Relaxed structures: FeCo3PtNi3

In FeCo3PtNi3, a fraction x of the Pt atoms was replaced by Pd. Every composition used one cell of 16 atoms with 2 of these sites, and the atoms and the lattice relaxed.

FeCo3PtNi3 (P-4m2), spin-polarized, relaxed in PBEsol (Quantum ESPRESSO):
{"group": "P-4m2", "cell": {"a": 3.55, "c": 7.066}, "sites": [["Co", "1b", 0.5, 0.5, 0], ["Co", "2g", 0, 0.5, 0.2396], ["Fe", "1a", 0, 0, 0], ["Ni", "1c", 0.5, 0.5, 0.5], ["Ni", "2g", 0, 0.5, 0.7588], ["Pt", "1d", 0, 0, 0.5]]}
